Tetragonal VAu from first principles

VAu was built from TiAu (P4/nmm) by replacing Ti by V.

How was it computed?
r2SCAN: meta-GGA DFT (our DFT code), gave the structure
HSE06: hybrid DFT (our DFT code), at the r2SCAN geometry

Computing times, on virtual CPUs of a shared AMD EPYC server
Method | k-points | One run
r2SCAN (our DFT code) | 11×11×6 | 45 s on 1 CPU
r2SCAN+SOC (VASP) | 11×11×6 | not given
LAK (VASP) | 11×11×6 | not given
TM (VASP) | 11×11×6 | not given
HSE06 (our DFT code) | 9×9×5 | 58 s on 4 CPUs
HISS (our DFT code) | 9×9×5 | 53 s on 4 CPUs
PBEsol+DMFT (w2dynamics) | 16×16×10 | not given
One run is the wall time to compute the 4-atom cell from scratch, at fixed geometry with those k-points, plus any analysis of its bands, orbitals and charges, which differs between methods. DMFT's k-points and times are for primitive cells, which can have fewer atoms, and one run covers its bands and all the iterations of its loop.

r2SCAN tends to overstate a metal's moments. The plasma energy is the unscreened one, from the bands' slopes on the Fermi surface, which was sampled on a fine grid of its own, and not on the k-mesh. It is not the plasmon's energy, which is shifted by transitions between bands. Among metals that have been measured, Drude fits to optical data mostly come within 10% of such values for simple and noble metals. They are up to about 40% lower for transition metals and their compounds, and lower still for strongly correlated ones. The mean over directions is a root mean square, and can be far from the value in any one direction: here the values in the basal plane and along c differ by a factor of up to 1.6. Spin-orbit coupling can matter with Au: in tests on metals with 5d elements, it lowered the plasma energy by 5% typically and 17% at most. HSE06 tends to make a metal's bands too wide and its moments too large, so a GGA is often nearer to measurement. The spins were started parallel, and another order may lie lower.

Where are the atoms?
Tetragonal, P4/nmm (No. 129, origin choice 1), with a = 3.195 Å, c = 6.069 Å
V 2c (1/2, 0, 0.111)
Au 2c (0, 1/2, 0.357)

What is known of its stability?
At 0 K, PBEsol in our DFT code finds no imaginary vibration at the zone centre.

What does the calculation predict?
Formation energy (eV/atom): r2SCAN gives −0.057
Spin moment per atom (μB): r2SCAN gives 0.45, HSE06 gives 0.59
Volume per atom (Å³): r2SCAN gives 15.48
Drude plasma energy (mean over directions), in eV: r2SCAN gives 4.34

It has no band gap in r2SCAN, and the states at the Fermi level are mainly V d. It has none in HSE06 or HISS either. The hybrid HISS in our DFT code disagrees on the spin moment per atom, giving 0.85 μB. PBEsol in our DFT code disagrees on the spin moment per atom, giving 0.20 μB. Dynamical mean-field theory (PBEsol+DMFT in w2dynamics; U = 4.9 eV and J = 0.64 eV on V d) describes the paramagnet at 600 K. Such results depend on U and J. The paramagnet is a metal whose quasiparticles are damped, so its mass enhancement is rough. It has a mass enhancement of 1.8 and unscreened d moments of up to 0.7 μB.